Monoclinic Ag2CdSiSe2Te2 from first principles

Ag2CdSiSe2Te2 was derived from Ag2CdSiSe2Te2 (Fmm2) by rearranging the Se and Te atoms into a pattern of space group Pm.

How was it computed?
VASP relaxed the cell in HSE06, with PBE PAW potentials (Si, Se, Ag, Cd, Te_GW), a 450 eV cutoff, Gaussian smearing of 0.1 eV, 25% exact exchange screened at 0.2 1/Å, and energies, forces and stresses corrected to twice the k-points along each axis by r2SCAN's change. A copy was also relaxed with r2SCAN (VASP).

Computing times, on virtual CPUs of a shared AMD EPYC server
Method | k-points | One run
HSE06 (VASP) | 2×2×2 | 12 min on 16 CPUs
r2SCAN (VASP) | 5×5×4 | 3.3 min on 16 CPUs
TM (VASP) | 5×5×4 | 6.5 min on 8 CPUs
sX-LDA (VASP) | 2×2×2 | 17 min on 16 CPUs
One run is the wall time to compute the 16-atom cell from scratch, at fixed geometry with those k-points, plus any analysis of its bands, orbitals and charges, which differs between methods. Semilocal runs correct the energies, forces and stresses of HSE06 (VASP) and sX-LDA (VASP) for a coarse k-mesh, and a single run's time leaves them out.

Spin-orbit coupling is left out of the properties listed below, though the crystal holds Te. The HSE06 k-mesh is coarse, which can put its gap about 0.05 eV off.

What does the calculation predict?
Band gap (eV): HSE06 gives 1.10, r2SCAN gives 0.54
Formation energy (eV/atom): HSE06 gives −0.363, r2SCAN gives −0.314
Volume per atom (Å³): HSE06 gives 28.67, r2SCAN gives 28.48

In HSE06 the gap is nearly direct in this ordered cell; the valence edge is mainly Te p, Se p and Ag d. PBEsol in the program VASP disagrees on the band gap, giving 0.12 eV. Local-orbital vdW-DF-cx in the program SIESTA disagrees on the band gap, giving 0.22 eV.

What is known of its stability?
At 0 K, the machine-learned potential PET-OMat-S finds no imaginary vibration at the zone centre. In HSE06 another ordering, of space group Pc, lies 6 meV/atom lower.

Where are the atoms?
data_Ag2CdSiSe2Te2
_symmetry_space_group_name_H-M 'Pm'
_symmetry_Int_Tables_number 6
_cell_length_a 7.512
_cell_length_b 8.588
_cell_length_c 7.615
_cell_angle_alpha 90
_cell_angle_beta 110.96
_cell_angle_gamma 90
loop_
_atom_site_label
_atom_site_fract_x
_atom_site_fract_y
_atom_site_fract_z
Si1 0.247 0.5 0.7708
Si2 0.7522 0 0.2725
Se1 0.1299 0.2812 0.8686
Te1 0.6129 0.2267 0.3855
Ag1 0.7508 0.2666 0.7725
Ag2 0.2175 0.2391 0.2384
Cd1 0.7329 0.5 0.2561
Cd2 0.2395 0 0.7555
Se2 0.5741 0.5 0.8763
Se3 0.0778 0 0.3739
Te2 0.1388 0.5 0.4151
Te3 0.6464 0 0.9188